Relaxed structures: Cd3ZnS2Se2

Biaxial strain was applied to Cd3ZnS2Se2 in the (11-20) plane. Positive strain is tensile. Indices refer to the conventional cell of the ordered crystal (R3m). The atoms and the rest of the lattice relaxed, so that the only stress is the imposed one.

Cd3ZnS2Se2 (R3m), -3% biaxial strain in the (11-20) plane, relaxed in PBEsol (VASP):
{"group": "Cm", "cell": {"a": 6.916, "b": 4.254, "c": 13.415, "beta": 99.9}, "sites": [["Cd", "2a", 0.006, 0.5, 0.5194], ["Cd", "2a", 0.2409, 0.5, 0.2501], ["Cd", "2a", 0.479, 0.5, 0.9804], ["S", "2a", 0.0784, 0.5, 0.7078], ["S", "2a", 0.3039, 0, 0.9221], ["Se", "2a", 0.061, 0, 0.1762], ["Se", "2a", 0.3254, 0.5, 0.4451], ["Zn", "2a", 0.2554, 0, 0.7489]]}

Cd3ZnS2Se2 (R3m), -1.5% biaxial strain in the (11-20) plane, relaxed in PBEsol (VASP):
{"group": "Cm", "cell": {"a": 7.023, "b": 4.183, "c": 13.623, "beta": 99.9}, "sites": [["Cd", "2a", 0.0057, 0.5, 0.5201], ["Cd", "2a", 0.2467, 0.5, 0.251], ["Cd", "2a", 0.4876, 0.5, 0.9816], ["S", "2a", 0.0726, 0.5, 0.7065], ["S", "2a", 0.306, 0, 0.9212], ["Se", "2a", 0.0602, 0, 0.1757], ["Se", "2a", 0.3189, 0.5, 0.4443], ["Zn", "2a", 0.2523, 0, 0.7497]]}

Cd3ZnS2Se2 (R3m), +1.5% biaxial strain in the (11-20) plane, relaxed in PBEsol (VASP):
{"group": "Cm", "cell": {"a": 7.237, "b": 4.056, "c": 14.038, "beta": 99.9}, "sites": [["Cd", "2a", 0.0009, 0, 0.0164], ["Cd", "2a", 0.2462, 0, 0.7475], ["Cd", "2a", 0.4913, 0, 0.4791], ["S", "2a", 0.1933, 0.5, 0.0802], ["S", "2a", 0.4346, 0, 0.2957], ["Se", "2a", 0.1885, 0, 0.5572], ["Se", "2a", 0.4433, 0.5, 0.8253], ["Zn", "2a", 0.2519, 0.5, 0.2486]]}

Cd3ZnS2Se2 (R3m), +3% biaxial strain in the (11-20) plane, relaxed in PBEsol (VASP):
{"group": "Cm", "cell": {"a": 7.344, "b": 4.002, "c": 14.245, "beta": 99.9}, "sites": [["Cd", "2a", 0.0022, 0, 0.9844], ["Cd", "2a", 0.0106, 0.5, 0.5211], ["Cd", "2a", 0.257, 0.5, 0.253], ["S", "2a", 0.0636, 0.5, 0.7032], ["S", "2a", 0.3058, 0, 0.9193], ["Se", "2a", 0.0558, 0, 0.1744], ["Se", "2a", 0.3095, 0.5, 0.4422], ["Zn", "2a", 0.2455, 0, 0.7523]]}

Cd3ZnS2Se2 (R3m), +3% biaxial strain in the (11-20) plane, other dimensions held, relaxed in PBEsol (VASP):
{"group": "Cm", "cell": {"a": 7.344, "b": 4.116, "c": 14.245, "beta": 99.9}, "sites": [["Cd", "2a", 0.0089, 0.5, 0.52], ["Cd", "2a", 0.2538, 0.5, 0.252], ["Cd", "2a", 0.498, 0.5, 0.9837], ["S", "2a", 0.0661, 0.5, 0.7035], ["S", "2a", 0.3063, 0, 0.9202], ["Se", "2a", 0.0574, 0, 0.1753], ["Se", "2a", 0.3125, 0.5, 0.4429], ["Zn", "2a", 0.2471, 0, 0.7524]]}
